Relaxed structures: SrH2F4

In SrH2F4, a fraction x of the Sr atoms was replaced by Cd. Every composition used one cell of 14 atoms with 2 of these sites, and the atoms and the lattice relaxed.

SrCdH4F8 (F222), relaxed in PBEsol (VASP):
{"group": "F222", "cell": {"a": 5.59, "b": 10.327, "c": 10.976}, "sites": [["Cd", "4d", 0.25, 0.25, 0.75], ["F", "16k", 0.0837, 0.1851, 0.3632], ["F", "16k", 0.156, 0.0716, 0.8732], ["H", "8g", 0, 0, 0.132], ["H", "8h", 0.25, 0.25, 0.1378], ["Sr", "4b", 0, 0, 0.5]]}

SrCdH4F8 (F222), relaxed in r2SCAN (VASP):
{"group": "F222", "cell": {"a": 5.573, "b": 10.393, "c": 10.883}, "sites": [["Cd", "4d", 0.25, 0.25, 0.75], ["F", "16k", 0.0866, 0.1842, 0.3623], ["F", "16k", 0.1518, 0.0732, 0.8735], ["H", "8g", 0, 0, 0.1315], ["H", "8h", 0.25, 0.25, 0.1383], ["Sr", "4b", 0, 0, 0.5]]}

CdH2F4 (Fddd), relaxed in PBEsol (VASP):
{"group": "Fddd", "origin": 2, "cell": {"a": 5.546, "b": 9.976, "c": 10.458}, "sites": [["Cd", "8b", 0.125, 0.125, 0.625], ["F", "32h", 0.0383, 0.3048, 0.4927], ["H", "16g", 0.125, 0.125, 0.0045]]}

CdH2F4 (Fddd), relaxed in r2SCAN (VASP):
{"group": "Fddd", "origin": 2, "cell": {"a": 5.529, "b": 10.017, "c": 10.367}, "sites": [["Cd", "8b", 0.125, 0.125, 0.625], ["F", "32h", 0.0356, 0.3038, 0.4922], ["H", "16g", 0.125, 0.125, 0.005]]}
